Relaxed structures: BaH2GeO4

In BaH2GeO4, a fraction x of the Ba atoms was replaced by Ca. Every composition used one cell of 16 atoms with 2 of these sites, and the atoms and the lattice relaxed.

BaCaH4Ge2O8 (I-4), unstable to distortion according to a learned potential, relaxed in PBEsol (VASP):
{"group": "I-4", "cell": {"a": 7.357, "c": 6.729}, "sites": [["Ba", "2d", 0, 0.5, 0.75], ["Ca", "2b", 0, 0, 0.5], ["Ge", "2a", 0, 0, 0], ["Ge", "2c", 0, 0.5, 0.25], ["H", "8g", 0.1744, 0.7502, 0.1313], ["O", "8g", 0.0834, 0.3194, 0.4005], ["O", "8g", 0.0911, 0.1632, 0.8362]]}
